Relaxed structures: YLuO3

A uniaxial stress strained YLuO3 along [11-20]. Positive strain is tensile. The atoms and the rest of the lattice relaxed, so that the only stress is the imposed one.

YLuO3 (R3c), -1.5% uniaxial strain along [11-20], relaxed in PBEsol:
{"group": "Cc", "cell": {"a": 9.904, "b": 5.598, "c": 5.955, "beta": 123.51}, "sites": [["Lu", "4a", 0.3925, 0.2492, 0.9304], ["O", "4a", 0.148, 0.1134, 0.747], ["O", "4a", 0.3557, 0.4034, 0.2469], ["O", "4a", 0.4934, 0.045, 0.747], ["Y", "4a", 0.1104, 0.2512, 0.0787]]}

YLuO3 (R3c), -0.75% uniaxial strain along [11-20], relaxed in PBEsol:
{"group": "Cc", "cell": {"a": 9.873, "b": 5.64, "c": 5.943, "beta": 123.55}, "sites": [["Lu", "4a", 0.3929, 0.2496, 0.93], ["O", "4a", 0.148, 0.1127, 0.7469], ["O", "4a", 0.3556, 0.4041, 0.2469], ["O", "4a", 0.4934, 0.0437, 0.747], ["Y", "4a", 0.1101, 0.2506, 0.0792]]}

YLuO3 (R3c), +0.75% uniaxial strain along [11-20], relaxed in PBEsol:
{"group": "Cc", "cell": {"a": 9.815, "b": 5.725, "c": 5.92, "beta": 123.61}, "sites": [["Lu", "4a", 0.3935, 0.2503, 0.9292], ["O", "4a", 0.1481, 0.1116, 0.7468], ["O", "4a", 0.3554, 0.4051, 0.247], ["O", "4a", 0.4934, 0.0415, 0.7469], ["Y", "4a", 0.1096, 0.2495, 0.0801]]}

YLuO3 (R3c), +1.5% uniaxial strain along [11-20], relaxed in PBEsol:
{"group": "Cc", "cell": {"a": 9.788, "b": 5.768, "c": 5.908, "beta": 123.64}, "sites": [["Lu", "4a", 0.3938, 0.2506, 0.9289], ["O", "4a", 0.1481, 0.1111, 0.7467], ["O", "4a", 0.3553, 0.4056, 0.2471], ["O", "4a", 0.4934, 0.0405, 0.7468], ["Y", "4a", 0.1094, 0.249, 0.0806]]}

YLuO3 (R3c), +1.5% uniaxial strain along [11-20], other dimensions held, relaxed in PBEsol:
{"group": "Cc", "cell": {"a": 9.843, "b": 5.768, "c": 5.932, "beta": 123.58}, "sites": [["Lu", "4a", 0.3938, 0.2505, 0.9295], ["O", "4a", 0.1482, 0.1114, 0.7467], ["O", "4a", 0.3553, 0.4051, 0.2474], ["O", "4a", 0.4935, 0.0411, 0.7469], ["Y", "4a", 0.1093, 0.2493, 0.0795]]}
